ZnFeO2 (P4/mmm)

This crystal was derived from CaCdO2 (P4/mmm) by replacing Ca by Zn, then replacing Cd by Fe.

Method
Quantum ESPRESSO relaxed the cell in PBEsol, with GBRV 1.5 ultrasoft PBEsol pseudopotentials, cutoffs of 45 Ry for the orbitals and 360 Ry for the density, and Gaussian smearing of 0.1 eV. A copy was also relaxed with the machine-learned potential MACE-MPA-0 and r2SCAN (our DFT code).

Computing times, on virtual CPUs of a shared Intel Xeon (Granite Rapids) server
Method | k-points | One run
PBEsol (Quantum ESPRESSO) | 13×13×9 | not given
r2SCAN (our DFT code) | 13×13×9 | 1.7 min on 1 CPU
HSE06 (our DFT code) | 7×7×5 | 2.9 min on 1 CPU
MACE-MPA-0 | n/a | under 1 s on 1 CPU
One run is the wall time to compute the 4-atom cell from scratch, at fixed geometry with those k-points, plus any analysis of its bands, orbitals and charges, which differs between methods.

The density of states is a broadened average over interpolated bands, and can be 20% or more from the value at the Fermi level itself. The Fermi velocity is from interpolated bands, which at times puts it 10 to 20% too low. Bulk ZnFeO2 was computed with parallel spins. At its relaxed geometry under PBEsol, the lower of two antiparallel starts ends within 15 meV per magnetic atom, so the true order is left open.

Structure
The crystal is tetragonal, P4/mmm (No. 123), with a = 2.985 Å, c = 4.378 Å. Its sites are O 1c (1/2, 1/2, 0), 1b (0, 0, 1/2); Zn 1d (1/2, 1/2, 1/2); Fe 1a (0, 0, 0).

Properties
Property | PBEsol | MACE-MPA-0 | r2SCAN
Formation energy (eV/atom) | −1.068 | n/a | −1.308
Spin moment per atom (μB) | 1.01 | n/a | 1.01
Volume per atom (Å³) | 9.75 | 10.62 | 9.83
Bulk modulus (GPa) | n/a | 153 | n/a
Density of states at E_F (states/eV per atom) | 0.57 | n/a | 0.60
Mean Fermi velocity (10⁵ m/s) | 2.2 | n/a | 2.1

It has no band gap in PBEsol, and the states at the Fermi level are mainly Fe d.

Experiment
A sample of this composition has been made, with a cell that fits Fm-3m (Baranov et al., 2011).

Stability
At 0 K, MACE-MPA-0 finds it unstable, with imaginary vibration in a supercell of 32 atoms (down to 84i cm⁻¹).